Crystal record: Ba4AsSe2Br (P2/m)

This crystal was derived from Ba4AsSe2Cl (P2/m) by replacing Cl by Br.

Structure relaxed by HSE06 in our DFT code. Also run on that structure: GLLB-SC (GPAW). Relaxed separately: r2SCAN (our DFT code) and the machine-learned potential PET-MAD-S 1.6+D3(BJ).

Computing times, on virtual CPUs of a shared AMD EPYC server
Method | k-points | One run
HSE06 (our DFT code) | 3×5×3 | 57 s on 2 CPUs
r2SCAN (our DFT code) | 3×5×3 | 48 s on 1 CPU
GLLB-SC (GPAW) | 3×5×3 | not given
DSH (our DFT code) | 2×3×2 | 91 s on 1 CPU
PET-MAD-S 1.6+D3(BJ) | n/a | under 1 s on 1 CPU
One run is the wall time to compute the 8-atom cell from scratch, at fixed geometry with those k-points, plus any analysis of its bands, orbitals and charges, which differs between methods. One run of DSH (our DFT code) leaves out the run for its permittivity.

The formation energy's elemental references include the Br2 molecule.

Property | Method and value
Band gap (eV) | HSE06 gives 1.13, r2SCAN gives 0.75, GLLB-SC gives 1.90
Formation energy (eV/atom) | HSE06 gives −2.032, r2SCAN gives −2.137, PET-MAD-S 1.6+D3(BJ) gives −2.197
Volume per atom (Å³) | HSE06 gives 37.40, r2SCAN gives 37.49, PET-MAD-S 1.6+D3(BJ) gives 36.62
Bulk modulus (GPa) | PET-MAD-S 1.6+D3(BJ) gives 36
Harmonic-mean electron mass (m_e) | r2SCAN gives 0.415
Harmonic-mean hole mass (m_e) | r2SCAN gives 0.54, GLLB-SC gives 0.60
Shear modulus (GPa) | PET-MAD-S 1.6+D3(BJ) gives 21

In HSE06 the gap is direct. LDA in the program GPAW disagrees on the harmonic-mean hole mass, giving 0.36 m_e.

At 0 K, HSE06 finds no imaginary vibration at the zone centre.

{"space_group": "P2/m (No. 10)", "abc_angstrom": [8.155, 4.742, 8.173], "angles": [90, 108.82, 90], "sites": [["Br", "1f", 0, 0.5, 0.5], ["As", "1a", 0, 0, 0], ["Se", "1e", 0.5, 0.5, 0], ["Se", "1g", 0.5, 0, 0.5], ["Ba", "2m", 0.7398, 0, 0.23], ["Ba", "2n", 0.2477, 0.5, 0.2382]]}